Computed properties of Ca2Cu4SiGe (P-3m1)

The starting structure is a calculated one from the Open Quantum Materials Database.

How was it computed?
We optimised the atoms and lattice with plane-wave r2SCAN in our DFT code, keeping the symmetry. For comparison we relaxed it with PBEsol (our DFT code) and the machine-learned potential PET-OMAD-S.

Computing times, on virtual CPUs of a shared AMD EPYC server
Method | k-points | One run
r2SCAN (our DFT code) | 11×11×4 | 52 s on 1 CPU
r2SCAN (VASP) | 11×11×4 | not given
PBEsol (our DFT code) | 11×11×4 | 42 s on 1 CPU
r2SCAN-L (VASP) | 11×11×4 | not given
r2SCAN (our DFT code, second run) | 11×11×4 | 35 s on 1 CPU
HSE06 (our DFT code) | 10×10×4 | 46 s on 8 CPUs
PET-OMAD-S | n/a | under 1 s on 1 CPU
One run is the wall time to compute the 8-atom cell from scratch, at fixed geometry with those k-points, plus any analysis of its bands, orbitals and charges, which differs between methods.

The density of states is a broadened average over interpolated bands, and can be 20% or more from the value at the Fermi level itself.

Where are the atoms?
The crystal is trigonal (P-3m1). Its primitive cell in POSCAR format:
Ca2Cu4SiGe
1.0
2.0545 -3.5584 0
2.0545 3.5584 0
0 0 9.8868
Si Ca Cu Ge
1 2 4 1
Direct
0 0 0.5
0.6667 0.3333 0.2517
0.3333 0.6667 0.7483
0.6667 0.3333 0.5436
0.3333 0.6667 0.4564
0.6667 0.3333 0.9519
0.3333 0.6667 0.0481
0 0 0

What is known of its stability?
At 0 K, PBEsol finds no imaginary vibration at the zone centre.

What does the calculation predict?
Property | r2SCAN | PBEsol | PET-OMAD-S
Formation energy (eV/atom) | −0.321 | −0.314 | −0.317
Volume per atom (Å³) | 18.07 | 17.69 | 17.74
Bulk modulus (GPa) | n/a | 70 | 63
Density of states at E_F (states/eV per atom) | 0.33 | 0.36 | n/a
Shear modulus (GPa) | n/a | 40 | 40
Debye temperature from elasticity (K) | n/a | 356 | 355
Highest phonon at Γ (cm⁻¹) | n/a | 330 | 330

It has no band gap in r2SCAN. It has none in HSE06 either.